Relaxed structures from a DFT study of Y on Nb's site in LiNbO3 (R3c)

They can include metastable forms and reference structures, such as a clean host or a free molecule. Learned potentials proposed many of the starting structures, and made any amorphous part.

A periodic cell (Li16Nb15O48Y, charge -2), relaxed in HSE06:
80
Lattice="-5.1376 -8.8986 0 -10.2753 0 0 -5.1376 -2.9662 -9.2559" pbc="T T T"
Li -10.28 -11.861 -9.248
Nb -17.954 -10.357 -8.564
Nb -12.88 -10.365 -8.563
Nb -15.408 -5.969 -8.562
Nb -10.276 -5.929 -8.529
O -9.329 -10.478 -7.777
O -14.684 -4.487 -7.771
O -6.82 -2.84 -7.775
O -14.51 -10.578 -7.674
O -17.318 -8.847 -7.67
O -12.221 -8.849 -7.67
O -14.42 -7.279 -7.67
O -9.29 -7.254 -7.66
O -6.782 -6.163 -7.675
O -11.918 -6.132 -7.663
O -9.626 -4.415 -7.66
O -11.831 -2.79 -7.669
Li -15.413 -8.902 -6.955
Li -10.311 -8.896 -6.928
Li -7.688 -4.482 -6.941
Li -12.827 -4.415 -6.939
Y -5.14 -2.966 -6.26
Nb -12.841 -7.392 -6.214
Nb -7.731 -7.416 -6.214
Nb -10.267 -2.982 -6.213
O -8.691 -8.758 -5.354
O -16.039 -10.345 -5.336
O -11.03 -10.105 -5.286
O -13.855 -8.715 -5.338
O -16.362 -7.636 -5.328
O -11.227 -7.534 -5.337
O -8.422 -5.952 -5.343
O -13.52 -5.897 -5.35
O -6.293 -4.498 -5.289
O -11.189 -4.316 -5.342
O -13.514 -3.195 -5.286
O -8.63 -3.142 -5.343
Li -17.948 -10.384 -4.649
Li -12.862 -10.346 -4.634
Li -5.163 -5.957 -4.631
Li -10.276 -5.934 -4.578
Nb -10.327 -8.963 -3.93
Nb -15.414 -8.895 -3.917
Nb -7.626 -4.456 -3.933
Nb -12.876 -4.371 -3.932
O -9.649 -7.369 -3.066
O -11.836 -5.758 -3.063
O -9.347 -4.679 -3.067
O -11.929 -9.079 -2.955
O -6.775 -9.117 -3.035
O -14.782 -7.375 -3.034
O -6.73 -5.786 -2.953
O -4.228 -4.643 -3.032
O -12.174 -2.935 -2.952
O -7.045 -2.919 -3.026
O -9.275 -1.308 -3.033
O -4.148 -1.341 -3.028
Li -12.82 -7.363 -2.33
Li -7.762 -7.416 -2.329
Li -10.246 -3.016 -2.324
Li -5.136 -2.968 -2.277
Nb -10.28 -5.934 -1.705
Nb -5.144 -5.933 -1.595
Nb -7.712 -1.477 -1.593
Nb -2.57 -1.48 -1.594
O -8.38 -8.851 -0.764
O -11.292 -7.233 -0.76
O -8.65 -6.161 -0.755
O -13.757 -6.117 -0.759
O -10.895 -4.409 -0.76
O -8.704 -2.83 -0.766
O -13.495 -8.876 -0.711
O -6.124 -7.245 -0.715
O -5.771 -4.406 -0.707
O -3.58 -2.792 -0.707
O -11.223 -1.679 -0.707
O -6.078 -1.698 -0.698
Li -10.298 -8.868 -0.02
Li -7.722 -4.479 -0.032
Li -12.813 -4.442 -0.028

A periodic cell (Li16Nb15O48Y, charge -1, net moment 1 μB), relaxed in HSE06:
80
Lattice="-5.1376 -8.8986 0 -10.2753 0 0 -5.1376 -2.9662 -9.2559" pbc="T T T"
Nb -17.943 -10.351 -8.573
Nb -12.881 -10.387 -8.563
Nb -15.408 -5.969 -8.553
Nb -10.276 -5.91 -8.541
O -9.331 -10.471 -7.785
O -14.649 -4.491 -7.772
O -6.81 -2.859 -7.786
O -14.507 -10.585 -7.671
O -12.197 -8.881 -7.66
O -17.321 -8.845 -7.663
O -14.407 -7.285 -7.665
O -9.258 -7.235 -7.683
O -9.627 -4.41 -7.664
O -11.832 -2.79 -7.676
O -11.898 -6.165 -7.648
O -6.762 -6.155 -7.649
Li -10.244 -8.829 -7.102
Li -15.427 -8.917 -6.953
Li -7.701 -4.476 -6.933
Li -12.788 -4.444 -6.933
Y -5.104 -3.008 -6.321
Nb -12.864 -7.437 -6.234
Nb -7.746 -7.425 -6.212
Nb -10.28 -2.978 -6.216
O -8.743 -8.776 -5.377
O -11.199 -4.33 -5.354
O -16.052 -10.351 -5.332
O -11.196 -10.146 -5.255
O -13.882 -8.729 -5.348
O -11.212 -7.685 -5.341
O -16.378 -7.64 -5.322
O -8.423 -5.96 -5.33
O -13.477 -5.939 -5.344
O -6.282 -4.48 -5.294
O -13.521 -3.215 -5.285
O -8.649 -3.163 -5.341
Li -17.969 -10.388 -4.652
Li -5.157 -5.955 -4.623
Li -10.286 -5.911 -4.592
Li -7.871 -1.477 -4.587
Nb -15.438 -8.883 -3.915
Nb -12.858 -4.376 -3.927
Nb -7.621 -4.445 -3.941
Nb -10.278 -8.846 -3.848
O -11.796 -5.77 -3.074
O -7.041 -2.884 -3.058
O -4.177 -1.351 -3.083
O -6.795 -9.119 -3.037
O -14.79 -7.376 -3.037
O -9.575 -7.358 -3.024
O -6.725 -5.767 -2.957
O -9.341 -4.674 -3.045
O -4.211 -4.661 -3.039
O -12.171 -2.933 -2.95
O -9.27 -1.291 -3.037
O -11.887 -9.04 -2.93
Li -7.703 -7.39 -2.275
Li -12.82 -7.346 -2.322
Li -10.233 -2.985 -2.347
Li -5.136 -2.971 -2.293
Nb -10.279 -5.868 -1.663
Nb -5.138 -5.924 -1.597
Nb -7.715 -1.474 -1.594
Nb -2.557 -1.482 -1.596
O -8.387 -8.846 -0.779
O -11.282 -7.209 -0.757
O -13.755 -6.113 -0.758
O -8.708 -2.824 -0.769
O -13.488 -8.867 -0.72
O -6.135 -7.24 -0.73
O -8.655 -6.138 -0.73
O -10.924 -4.378 -0.737
O -5.767 -4.401 -0.712
O -3.585 -2.783 -0.726
O -11.226 -1.67 -0.695
O -6.082 -1.699 -0.694
Li -10.299 -8.859 -0.026
Li -5.136 -8.87 -0.032
Li -7.7 -4.474 -0.035
Li -2.567 -4.432 -0.011

A periodic cell (Li16Nb15O48Y, charge +4), relaxed in DD-RSH-CAM:
80
Lattice="-5.1376 -8.8986 0 -10.2753 0 0 -5.1376 -2.9662 -9.2559" pbc="T T T"
Nb -18.034 -10.481 -8.609
Nb -15.339 -5.987 -8.612
Nb -10.282 -5.897 -8.56
Nb -12.899 -10.361 -8.536
O -6.699 -6.214 -7.762
O -6.897 -2.905 -7.788
O -14.535 -10.633 -7.658
O -9.372 -10.521 -7.724
O -14.374 -7.307 -7.672
O -11.895 -6.243 -7.687
O -14.6 -4.548 -7.731
O -17.317 -8.886 -7.643
O -9.203 -7.122 -7.644
O -9.752 -4.392 -7.622
O -11.929 -2.781 -7.639
O -12.194 -8.975 -7.533
Li -10.232 -8.751 -7.373
Li -7.838 -4.553 -7.314
Li -12.67 -4.562 -7.061
Li -15.363 -8.993 -6.961
Nb -7.565 -7.561 -6.455
Y -5.235 -3.137 -6.509
Nb -12.966 -7.375 -6.265
Nb -10.287 -2.921 -6.206
O -7.768 -5.554 -5.553
O -16.036 -10.288 -5.363
O -8.784 -8.584 -5.41
O -13.493 -5.851 -5.383
O -6.553 -4.794 -5.425
O -13.861 -8.674 -5.301
O -16.377 -7.666 -5.341
O -11.229 -7.55 -5.325
O -11.459 -4.168 -5.325
O -8.748 -3.154 -5.248
O -3.595 -2.836 -4.945
Li -17.862 -10.132 -4.702
Li -10.522 -5.692 -4.583
Li -15.435 -6.048 -4.523
Li -8.012 -1.456 -4.486
O -4.646 -2.339 -4.164
Nb -10.3 -8.517 -4.018
Nb -15.444 -8.883 -3.906
Nb -12.824 -4.473 -3.81
Nb -7.778 -4.43 -3.766
O -4.146 -1.325 -3.354
O -11.807 -9.155 -3.157
O -6.81 -9.189 -3.059
O -9.453 -4.697 -3.071
O -4.242 -4.735 -3.068
O -7.074 -2.877 -3.064
O -14.876 -7.37 -3.007
O -9.57 -7.277 -2.993
O -11.848 -5.813 -3.022
O -9.264 -1.255 -3.031
O -6.804 -5.712 -2.913
O -12.229 -3.01 -2.873
Li -10.272 -2.961 -2.374
Li -12.901 -7.413 -2.344
Li -7.638 -7.441 -2.24
Li -5.178 -3.112 -2.23
Nb -5.138 -5.933 -1.57
Nb -7.677 -1.488 -1.634
Nb -2.483 -1.482 -1.554
Nb -10.293 -5.922 -1.524
O -8.375 -8.86 -0.832
O -13.452 -8.825 -0.777
O -8.684 -2.801 -0.8
O -11.292 -7.229 -0.706
O -6.181 -7.207 -0.7
O -13.796 -6.123 -0.709
O -8.674 -6.127 -0.657
O -10.9 -4.378 -0.747
O -5.735 -4.389 -0.707
O -3.609 -2.724 -0.734
O -11.183 -1.66 -0.666
O -6.094 -1.688 -0.72
Li -15.445 -8.832 -0.271
Li -12.857 -4.381 -0.171
Li -7.632 -4.43 -0.061
Li -10.256 -8.889 -0.028

A periodic cell (Li16Nb15O48Y, charge +3, net moment 1 μB), relaxed in DD-RSH-CAM:
80
Lattice="-5.1376 -8.8986 0 -10.2753 0 0 -5.1376 -2.9662 -9.2559" pbc="T T T"
Li -15.437 -11.852 -9.221
Li -12.764 -7.404 -9.247
Nb -18.04 -10.444 -8.603
Nb -15.322 -6.026 -8.618
Nb -10.284 -5.889 -8.552
Nb -12.967 -10.349 -8.546
O -6.676 -6.201 -7.751
O -14.545 -4.581 -7.788
O -7.075 -2.949 -7.815
O -9.351 -10.388 -7.686
O -17.295 -8.861 -7.651
O -14.343 -7.312 -7.688
O -14.584 -10.578 -7.637
O -9.183 -7.084 -7.598
O -11.873 -6.261 -7.647
O -9.78 -4.364 -7.626
O -11.955 -2.762 -7.623
O -12.183 -8.994 -7.55
Li -7.893 -4.605 -7.291
Li -10.252 -8.681 -7.182
Li -12.707 -4.581 -7.051
Li -15.334 -8.928 -6.931
Y -5.302 -3.099 -6.779
Nb -7.557 -7.573 -6.423
Nb -12.86 -7.434 -6.212
Nb -10.32 -2.904 -6.182
O -7.802 -5.58 -5.541
O -8.723 -8.591 -5.358
O -6.601 -4.792 -5.44
O -16.097 -10.306 -5.311
O -13.866 -8.722 -5.322
O -11.206 -7.733 -5.329
O -16.326 -7.634 -5.347
O -13.436 -5.912 -5.335
O -11.434 -4.201 -5.321
O -8.763 -3.13 -5.245
O -3.742 -3.118 -5.105
Li -15.402 -6.009 -4.552
Li -10.479 -5.818 -4.555
O -4.898 -2.844 -4.593
Li -7.644 -10.169 -4.457
Li -8.001 -1.458 -4.475
Nb -15.422 -8.848 -3.918
Nb -10.177 -8.669 -3.836
Nb -12.788 -4.508 -3.807
Nb -7.768 -4.396 -3.773
O -11.81 -9.129 -3.077
O -9.437 -4.676 -3.076
O -7.067 -2.834 -3.077
O -4.047 -1.145 -3.08
O -6.736 -9.106 -2.994
O -14.842 -7.361 -2.984
O -9.547 -7.227 -2.993
O -11.819 -5.833 -3
O -4.193 -4.739 -3.029
O -12.281 -2.957 -2.98
O -9.258 -1.224 -3.007
O -6.773 -5.663 -2.907
Li -5.061 -2.939 -2.452
Li -12.883 -7.424 -2.327
Li -10.325 -2.897 -2.332
Li -7.62 -7.368 -2.234
Nb -7.663 -1.481 -1.624
Nb -2.59 -1.419 -1.567
Nb -10.284 -5.92 -1.531
Nb -5.131 -5.891 -1.546
Li -15.437 -8.881 -0.816
O -13.454 -8.805 -0.769
O -8.405 -8.791 -0.788
O -10.909 -4.371 -0.775
O -8.674 -2.807 -0.826
O -11.223 -1.682 -0.75
O -11.273 -7.218 -0.691
O -6.165 -7.199 -0.717
O -13.77 -6.098 -0.707
O -8.656 -6.094 -0.666
O -5.74 -4.378 -0.664
O -3.608 -2.717 -0.698
O -6.099 -1.673 -0.679
Li -2.564 -4.347 -0.138

A periodic cell (Li16Nb15O48Y, charge +2), relaxed in DD-RSH-CAM:
80
Lattice="-5.1376 -8.8986 0 -10.2753 0 0 -5.1376 -2.9662 -9.2559" pbc="T T T"
Nb -17.936 -10.354 -8.617
Nb -10.275 -5.89 -8.592
Nb -12.885 -10.368 -8.523
Nb -15.409 -5.967 -8.544
O -9.346 -10.541 -7.866
O -9.222 -7.198 -7.765
O -14.544 -10.601 -7.674
O -17.381 -8.862 -7.665
O -14.404 -7.294 -7.653
O -11.896 -6.247 -7.716
O -14.589 -4.55 -7.712
O -6.897 -2.864 -7.71
O -11.894 -2.79 -7.683
O -6.736 -6.156 -7.603
O -9.734 -4.419 -7.634
O -12.177 -8.969 -7.528
Li -10.189 -8.813 -7.454
Li -12.667 -4.551 -7.13
Li -15.48 -8.924 -6.981
Li -7.806 -4.462 -6.908
Y -5.147 -3.072 -6.483
Nb -12.957 -7.361 -6.271
Nb -7.758 -7.389 -6.28
Nb -10.337 -2.907 -6.266
O -8.909 -8.759 -5.474
O -16.052 -10.287 -5.378
O -8.459 -5.966 -5.358
O -13.494 -5.849 -5.388
O -11.483 -4.156 -5.363
O -13.878 -8.67 -5.319
O -16.479 -7.673 -5.308
O -11.253 -7.499 -5.31
O -6.332 -4.406 -5.278
O -8.788 -3.215 -5.323
O -3.566 -2.803 -4.874
Li -7.598 -10.086 -4.72
Li -10.296 -5.644 -4.726
Li -5.194 -5.905 -4.608
Li -8.018 -1.526 -4.492
O -4.592 -2.311 -4.064
Nb -10.311 -8.524 -4.041
Nb -7.656 -4.508 -3.952
Nb -15.438 -8.872 -3.923
Nb -12.775 -4.483 -3.806
O -4.093 -1.283 -3.274
O -11.802 -9.248 -3.242
O -9.413 -4.747 -3.052
O -4.188 -4.74 -3.055
O -9.282 -1.281 -3.059
O -6.791 -9.191 -3.042
O -14.837 -7.392 -3.021
O -11.824 -5.822 -3.023
O -6.743 -5.783 -2.974
O -7.167 -2.956 -3.047
O -9.56 -7.379 -2.932
O -12.165 -3.029 -2.847
Li -10.184 -3.004 -2.423
Li -12.856 -7.424 -2.292
Li -5.224 -3.139 -2.264
Li -7.638 -7.446 -2.244
Nb -5.149 -5.943 -1.611
Nb -10.219 -5.844 -1.579
Nb -7.701 -1.521 -1.642
Nb -2.465 -1.489 -1.541
O -13.403 -8.844 -0.854
O -8.349 -8.868 -0.801
O -11.274 -7.193 -0.763
O -13.786 -6.137 -0.761
O -5.753 -4.408 -0.754
O -8.711 -2.788 -0.759
O -3.598 -2.743 -0.756
O -6.073 -1.72 -0.759
O -6.166 -7.22 -0.701
O -8.643 -6.112 -0.657
O -10.903 -4.373 -0.682
O -11.185 -1.649 -0.615
Li -15.315 -8.793 -0.244
Li -10.279 -8.859 -0.117
Li -7.653 -4.402 -0.096
Li -2.623 -4.444 -0.06

A periodic cell (Li16Nb15O48Y, charge +1, net moment 1 μB), relaxed in DD-RSH-CAM:
80
Lattice="-5.1376 -8.8986 0 -10.2753 0 0 -5.1376 -2.9662 -9.2559" pbc="T T T"
Li -17.961 -7.399 -9.234
Li -12.806 -7.37 -9.237
Nb -17.612 -10.32 -8.761
Nb -15.435 -5.972 -8.565
Nb -12.896 -10.331 -8.532
Nb -10.254 -5.974 -8.543
O -14.777 -4.457 -7.782
O -6.872 -2.863 -7.806
O -11.728 -2.803 -7.752
O -17.296 -8.873 -7.679
O -11.919 -6.19 -7.701
O -6.794 -6.172 -7.676
O -14.487 -10.581 -7.643
O -12.241 -8.863 -7.593
O -9.273 -7.263 -7.645
O -14.416 -7.23 -7.647
O -9.683 -4.454 -7.645
O -8.982 -10.664 -7.276
Li -12.78 -4.493 -7.273
Li -7.869 -4.574 -6.996
Li -15.389 -8.86 -6.884
Li -10.406 -8.706 -6.722
Y -5.46 -3.05 -6.262
Nb -7.719 -7.402 -6.204
Nb -12.87 -7.336 -6.221
Nb -10.281 -2.961 -6.215
O -13.638 -2.203 -6.17
O -13.497 -5.742 -5.382
O -8.661 -3.227 -5.364
O -15.976 -10.32 -5.33
O -11.029 -10.102 -5.258
O -8.74 -8.66 -5.314
O -13.868 -8.617 -5.312
O -16.378 -7.657 -5.313
O -11.278 -7.507 -5.32
O -8.401 -5.938 -5.335
O -11.404 -4.177 -5.338
O -6.256 -4.602 -5.163
Li -10.184 -6.006 -4.659
Li -12.885 -10.31 -4.577
Li -7.573 -10.15 -4.558
Li -15.388 -6.005 -4.581
Nb -10.346 -8.965 -3.903
Nb -15.398 -8.888 -3.908
Nb -7.605 -4.505 -3.894
Nb -12.769 -4.6 -3.822
O -6.76 -9.149 -3.05
O -9.415 -4.683 -3.068
O -4.188 -4.676 -3.067
O -12.303 -2.943 -3.121
O -14.802 -7.359 -3.012
O -9.677 -7.345 -3.042
O -7.096 -2.953 -3.022
O -9.252 -1.265 -3.017
O -4.152 -1.327 -3.043
O -11.928 -9.096 -2.926
O -11.883 -5.853 -2.921
O -6.768 -5.796 -2.855
Li -12.89 -7.491 -2.38
Li -7.75 -7.514 -2.38
Li -5.14 -3.019 -2.27
Li -10.285 -2.916 -2.342
Nb -10.093 -5.856 -1.722
Nb -7.706 -1.489 -1.567
Nb -2.608 -1.5 -1.62
Nb -5.138 -5.994 -1.549
O -8.332 -8.864 -0.788
O -11.245 -1.782 -0.793
O -11.123 -7.29 -0.738
O -13.752 -6.238 -0.656
O -8.572 -6.137 -0.722
O -10.884 -4.481 -0.733
O -5.712 -4.445 -0.705
O -8.725 -2.803 -0.747
O -3.597 -2.79 -0.709
O -6.088 -1.758 -0.703
O -13.448 -8.884 -0.632
O -6.064 -7.265 -0.623
Li -10.326 -0.16 -0.158
Li -5.054 -0.124 -0.013

A periodic cell (Li16Nb15O48Y), relaxed in DD-RSH-CAM:
80
Lattice="-5.1376 -8.8986 0 -10.2753 0 0 -5.1376 -2.9662 -9.2559" pbc="T T T"
Li -12.824 -7.377 -9.246
Li -7.7 -7.406 -9.245
Nb -17.7 -10.327 -8.661
Nb -15.446 -5.986 -8.577
Nb -12.864 -10.335 -8.524
Nb -10.264 -5.95 -8.53
O -14.807 -4.478 -7.811
O -11.649 -2.794 -7.783
O -6.807 -2.836 -7.799
O -17.273 -8.85 -7.671
O -9.279 -7.261 -7.654
O -14.414 -7.239 -7.663
O -6.807 -6.176 -7.68
O -11.919 -6.145 -7.687
O -14.445 -10.575 -7.626
O -12.22 -8.838 -7.608
O -9.642 -4.454 -7.638
O -8.924 -10.71 -7.273
Li -12.869 -4.332 -7.111
Li -7.792 -4.541 -6.968
Li -15.375 -8.863 -6.901
Li -10.319 -8.812 -6.765
Nb -7.732 -7.397 -6.205
Nb -12.857 -7.333 -6.233
Nb -10.273 -2.967 -6.213
Y -5.348 -3.026 -6.238
O -13.549 -2.494 -6.104
O -13.509 -5.724 -5.399
O -8.654 -3.208 -5.35
O -15.964 -10.319 -5.346
O -11.051 -10.086 -5.267
O -8.753 -8.655 -5.326
O -13.869 -8.599 -5.32
O -16.389 -7.645 -5.309
O -11.283 -7.49 -5.31
O -8.416 -5.936 -5.334
O -11.345 -4.214 -5.322
O -6.286 -4.578 -5.193
Li -17.936 -10.248 -4.72
Li -12.896 -10.312 -4.598
Li -15.416 -5.995 -4.593
Li -10.205 -5.962 -4.64
Nb -10.359 -8.963 -3.915
Nb -15.422 -8.888 -3.91
Nb -7.627 -4.487 -3.903
Nb -12.789 -4.591 -3.845
O -6.779 -9.144 -3.063
O -9.417 -4.711 -3.065
O -4.206 -4.67 -3.07
O -12.312 -2.944 -3.136
O -14.809 -7.36 -3.014
O -9.692 -7.351 -3.035
O -7.096 -2.948 -3.025
O -9.265 -1.268 -3.027
O -4.177 -1.329 -3.045
O -11.937 -9.099 -2.928
O -11.907 -5.843 -2.94
O -6.768 -5.785 -2.872
Li -7.75 -7.492 -2.366
Li -10.297 -2.958 -2.353
Li -12.883 -7.494 -2.306
Li -5.152 -3.001 -2.27
Nb -10.133 -5.902 -1.688
Nb -5.154 -5.976 -1.559
Nb -7.716 -1.492 -1.566
Nb -2.618 -1.493 -1.635
O -8.334 -8.861 -0.781
O -10.905 -4.468 -0.759
O -8.732 -2.824 -0.766
O -11.258 -1.782 -0.807
O -11.203 -7.261 -0.732
O -6.086 -7.261 -0.653
O -8.591 -6.147 -0.71
O -5.729 -4.439 -0.702
O -3.604 -2.788 -0.724
O -6.09 -1.753 -0.707
O -13.463 -8.893 -0.65
O -13.787 -6.23 -0.635
Li -10.327 -0.158 -0.095
Li -5.097 -0.062 -0.035

A periodic cell (Li16Nb15O48Y, charge -1, net moment 1 μB), relaxed in DD-RSH-CAM:
80
Lattice="-5.1376 -8.8986 0 -10.2753 0 0 -5.1376 -2.9662 -9.2559" pbc="T T T"
Li -7.711 -7.402 -9.254
Nb -12.89 -10.394 -8.574
Nb -17.945 -10.348 -8.568
Nb -15.401 -5.984 -8.554
Nb -10.275 -5.914 -8.553
O -9.32 -10.466 -7.78
O -14.643 -4.519 -7.788
O -6.811 -2.847 -7.797
O -14.502 -10.608 -7.678
O -12.219 -8.897 -7.674
O -17.335 -8.844 -7.67
O -14.393 -7.287 -7.67
O -9.231 -7.207 -7.692
O -11.875 -6.199 -7.656
O -9.661 -4.41 -7.673
O -11.838 -2.771 -7.668
O -6.737 -6.161 -7.641
Li -10.26 -8.795 -7.066
Li -15.439 -8.926 -6.955
Li -12.759 -4.469 -6.924
Li -7.719 -4.48 -6.926
Y -5.093 -3.033 -6.362
Nb -12.859 -7.449 -6.242
Nb -7.747 -7.427 -6.216
Nb -10.278 -2.975 -6.223
O -8.749 -8.757 -5.382
O -13.888 -8.724 -5.356
O -11.218 -7.76 -5.379
O -13.431 -5.953 -5.351
O -11.209 -4.309 -5.362
O -16.037 -10.357 -5.338
O -16.387 -7.661 -5.326
O -8.399 -5.961 -5.335
O -6.283 -4.462 -5.275
O -13.544 -3.236 -5.266
O -8.665 -3.187 -5.343
O -11.175 -10.234 -5.202
Li -12.834 -1.499 -4.651
Li -5.184 -5.963 -4.606
Li -7.886 -1.482 -4.577
Li -10.24 -5.82 -4.549
Nb -15.435 -8.885 -3.926
Nb -10.281 -8.839 -3.85
Nb -12.859 -4.385 -3.933
Nb -7.613 -4.44 -3.937
O -11.777 -5.758 -3.068
O -7.06 -2.892 -3.054
O -9.249 -1.274 -3.053
O -4.163 -1.322 -3.082
O -6.771 -9.148 -3.04
O -14.819 -7.38 -3.045
O -9.597 -7.36 -3.023
O -6.715 -5.749 -2.959
O -9.334 -4.693 -3.048
O -4.193 -4.689 -3.041
O -12.191 -2.946 -2.956
O -11.87 -9.05 -2.929
Li -10.224 -2.993 -2.365
Li -7.708 -7.373 -2.267
Li -12.805 -7.34 -2.311
Li -5.132 -2.961 -2.282
Nb -10.282 -5.872 -1.668
Nb -5.133 -5.931 -1.6
Nb -7.721 -1.474 -1.593
Nb -2.549 -1.485 -1.598
O -8.361 -8.852 -0.786
O -11.292 -7.192 -0.753
O -13.763 -6.139 -0.768
O -8.715 -2.812 -0.788
O -13.475 -8.872 -0.718
O -6.136 -7.23 -0.737
O -8.662 -6.162 -0.742
O -10.9 -4.386 -0.734
O -5.741 -4.409 -0.717
O -3.595 -2.765 -0.732
O -11.236 -1.692 -0.702
O -6.097 -1.72 -0.698
Li -15.417 -8.86 -0.084
Li -7.693 -4.499 -0.052
Li -10.301 -8.865 -0.016

A periodic cell (Li16Nb15O48Y, charge -2), relaxed in DD-RSH-CAM:
80
Lattice="-5.1376 -8.8986 0 -10.2753 0 0 -5.1376 -2.9662 -9.2559" pbc="T T T"
Nb -17.951 -10.354 -8.566
Nb -12.884 -10.364 -8.566
Nb -15.407 -5.972 -8.564
Nb -10.276 -5.929 -8.526
O -9.314 -10.489 -7.781
O -14.702 -4.493 -7.775
O -6.817 -2.821 -7.779
O -14.5 -10.591 -7.674
O -12.241 -8.856 -7.667
O -17.335 -8.849 -7.67
O -14.413 -7.263 -7.669
O -9.284 -7.235 -7.658
O -6.766 -6.177 -7.672
O -11.905 -6.148 -7.66
O -9.646 -4.418 -7.657
O -11.827 -2.77 -7.666
Li -15.413 -8.902 -6.962
Li -10.312 -8.898 -6.933
Li -7.686 -4.481 -6.945
Li -12.828 -4.413 -6.943
Y -5.14 -2.966 -6.268
Nb -12.842 -7.391 -6.212
Nb -7.732 -7.417 -6.212
Nb -10.266 -2.982 -6.212
O -8.696 -8.741 -5.352
O -16.02 -10.349 -5.333
O -11.009 -10.107 -5.274
O -13.861 -8.697 -5.335
O -16.375 -7.65 -5.326
O -11.242 -7.547 -5.334
O -8.404 -5.959 -5.34
O -13.502 -5.902 -5.348
O -6.301 -4.48 -5.278
O -11.193 -4.297 -5.339
O -13.526 -3.211 -5.275
O -8.642 -3.155 -5.341
Li -17.949 -10.387 -4.657
Li -12.859 -10.345 -4.642
Li -5.166 -5.956 -4.639
Li -10.276 -5.934 -4.586
Nb -10.327 -8.962 -3.926
Nb -15.415 -8.895 -3.917
Nb -7.627 -4.456 -3.93
Nb -12.877 -4.372 -3.929
O -9.668 -7.369 -3.064
O -11.827 -5.742 -3.061
O -9.338 -4.694 -3.064
O -6.761 -9.133 -3.033
O -14.803 -7.378 -3.033
O -4.214 -4.658 -3.027
O -7.066 -2.924 -3.022
O -9.268 -1.288 -3.033
O -4.142 -1.321 -3.024
O -11.915 -9.095 -2.949
O -6.723 -5.766 -2.948
O -12.195 -2.939 -2.947
Li -12.818 -7.363 -2.338
Li -7.763 -7.414 -2.337
Li -10.248 -3.017 -2.332
Li -5.136 -2.968 -2.283
Nb -10.28 -5.934 -1.706
Nb -5.144 -5.933 -1.595
Nb -7.711 -1.477 -1.592
Nb -2.57 -1.48 -1.594
O -8.361 -8.853 -0.765
O -11.297 -7.215 -0.76
O -8.663 -6.175 -0.756
O -13.768 -6.132 -0.76
O -10.877 -4.413 -0.76
O -8.712 -2.813 -0.767
O -13.474 -8.881 -0.709
O -6.13 -7.223 -0.713
O -5.75 -4.41 -0.703
O -3.588 -2.771 -0.704
O -11.239 -1.695 -0.706
O -6.093 -1.715 -0.695
Li -10.299 -8.868 -0.028
Li -5.142 -8.895 -0.003
Li -7.721 -4.479 -0.04
Li -12.814 -4.441 -0.035

A periodic cell (Li16Nb15O48Y, charge -1, net moment 1 μB), relaxed in DD-RSH-CAM:
80
Lattice="-5.1376 -8.8986 0 -10.2753 0 0 -5.1376 -2.9662 -9.2559" pbc="T T T"
Nb -12.887 -10.384 -8.564
Nb -17.94 -10.347 -8.572
Nb -15.405 -5.982 -8.551
Nb -10.276 -5.909 -8.548
O -9.318 -10.477 -7.785
O -14.657 -4.508 -7.781
O -6.809 -2.841 -7.791
O -14.498 -10.599 -7.67
O -17.34 -8.846 -7.664
O -14.393 -7.276 -7.667
O -9.243 -7.213 -7.688
O -9.657 -4.41 -7.663
O -11.832 -2.77 -7.67
O -12.207 -8.895 -7.649
O -11.878 -6.191 -7.648
O -6.743 -6.165 -7.639
Li -10.234 -8.813 -7.129
Li -15.427 -8.917 -6.958
Li -12.777 -4.455 -6.933
Li -7.708 -4.473 -6.934
Y -5.097 -3.026 -6.347
Nb -12.858 -7.435 -6.228
Nb -7.748 -7.425 -6.213
Nb -10.281 -2.974 -6.217
O -8.761 -8.757 -5.381
O -11.211 -4.306 -5.354
O -16.035 -10.354 -5.331
O -13.886 -8.715 -5.347
O -16.394 -7.66 -5.319
O -11.227 -7.702 -5.336
O -8.407 -5.965 -5.329
O -13.455 -5.942 -5.346
O -6.288 -4.459 -5.278
O -13.543 -3.229 -5.268
O -8.663 -3.178 -5.341
O -11.184 -10.229 -5.21
Li -12.838 -1.494 -4.656
Li -5.167 -5.955 -4.625
Li -10.284 -5.883 -4.594
Li -7.886 -1.485 -4.59
Nb -15.436 -8.882 -3.919
Nb -12.865 -4.376 -3.926
Nb -7.619 -4.44 -3.938
Nb -10.279 -8.831 -3.845
O -11.784 -5.749 -3.069
O -7.063 -2.891 -3.054
O -4.168 -1.318 -3.082
O -6.776 -9.138 -3.034
O -14.816 -7.375 -3.041
O -9.596 -7.354 -3.015
O -6.72 -5.744 -2.954
O -9.332 -4.686 -3.041
O -4.198 -4.676 -3.035
O -12.193 -2.941 -2.95
O -9.255 -1.272 -3.047
O -11.869 -9.052 -2.923
Li -10.233 -2.984 -2.357
Li -7.704 -7.381 -2.276
Li -12.811 -7.341 -2.324
Li -5.133 -2.961 -2.296
Nb -10.277 -5.863 -1.665
Nb -5.138 -5.923 -1.597
Nb -7.718 -1.473 -1.592
Nb -2.554 -1.479 -1.594
O -8.363 -8.844 -0.781
O -11.29 -7.187 -0.753
O -13.766 -6.133 -0.762
O -8.716 -2.808 -0.778
O -13.469 -8.871 -0.719
O -6.142 -7.219 -0.731
O -8.666 -6.151 -0.727
O -10.901 -4.377 -0.73
O -5.745 -4.406 -0.71
O -3.596 -2.759 -0.726
O -11.242 -1.687 -0.696
O -6.097 -1.718 -0.693
Li -15.413 -8.868 -0.058
Li -10.298 -8.856 -0.03
Li -7.697 -4.476 -0.041
Li -2.572 -4.43 -0.014
